Relaxed structures from a DFT study of GaN (P63mc) with Si on 6.25% of the Ga sites (2.7×10²¹ cm⁻³); periodic array of neutral dopants, at the undoped r2SCAN lattice

They can include metastable forms, forms that only their symmetry keeps from distorting, and reference structures, such as a clean host or a free molecule. Many lattices were held, and may come from another functional.

A doped cell (Ga15SiN16), relaxed in r2SCAN on the undoped crystal's lattice:
{"group": "P3m1", "cell": {"a": 6.368, "c": 10.369}, "sites": [["Ga", "1a", 0, 0, 0.2472], ["Ga", "1a", 0, 0, 0.7505], ["Ga", "1b", "1/3", "2/3", 0.0013], ["Ga", "3d", 0.0031, 0.5015, 0.7501], ["Ga", "3d", 0.3308, 0.1654, 0.4984], ["Ga", "3d", 0.3343, 0.1672, 0.9998], ["Ga", "3d", 0.5003, 0.0007, 0.2518], ["N", "1a", 0, 0, 0.0592], ["N", "1a", 0, 0, 0.5618], ["N", "1b", "1/3", "2/3", 0.3284], ["N", "1b", "1/3", "2/3", 0.8137], ["N", "3d", 0.0011, 0.5006, 0.0639], ["N", "3d", 0.0266, 0.5133, 0.5568], ["N", "3d", 0.3323, 0.1662, 0.3115], ["N", "3d", 0.3351, 0.1676, 0.8093], ["Si", "1b", "1/3", "2/3", 0.5003]]}
